Computed properties of SrMgO2 (Pnma)

SrMgO2 was modelled from SrZnO2 (Pnma) by replacing Zn by Mg.

Method
The geometry is from PBEsol (VASP, 520 eV cutoff) under symmetry constraints. Values from the machine-learned potential PET-OMat-S follow a separate relaxation.

Computing times, on virtual CPUs of a shared server
Method | k-points | One run
PBEsol (VASP) | 5×9×3 | 3.4 min on 2 CPUs
PET-OMat-S | n/a | under 1 s on 1 CPU
One run is the wall time to compute the 16-atom cell from scratch, at fixed geometry with those k-points, plus any analysis of its bands, orbitals and charges, which differs between methods.

Structure
The crystal is orthorhombic (Pnma). Its primitive cell in extended XYZ format, in Å:
16
Lattice="5.6905 0 0 0 3.4041 0 0 0 10.842" pbc="T T T"
O 4.524 0.851 5.667
O 1.167 2.553 5.175
O 1.678 0.851 10.596
O 4.012 2.553 0.246
O 4.852 0.851 2.701
O 3.684 2.553 8.122
O 2.007 0.851 2.72
O 0.839 2.553 8.141
Mg 2.341 2.553 9.667
Mg 5.186 2.553 6.596
Mg 3.35 0.851 1.175
Mg 0.504 0.851 4.246
Sr 5.131 0.851 9.314
Sr 0.56 2.553 1.528
Sr 2.285 0.851 6.949
Sr 3.405 2.553 3.893

Sr has 7 O at 2.50 to 2.70 Å; Mg has 5 O at 2.05 to 2.19 Å.

Stability
At 0 K, PET-OMat-S finds no imaginary vibration in a supercell of 32 atoms.

Properties
Property | Method and value
Band gap (eV) | PBEsol gives 3.02
Formation energy (eV/atom) | PBEsol gives −2.749
Volume per atom (Å³) | PBEsol gives 13.13, PET-OMat-S gives 13.64
Bulk modulus (GPa) | PET-OMat-S gives 99
Harmonic-mean electron mass (m_e) | PBEsol gives 0.356
Harmonic-mean hole mass (m_e) | PBEsol gives 0.99

In PBEsol the gap is direct; the valence edge is mainly O p; the conduction edge is mainly O s and Sr s.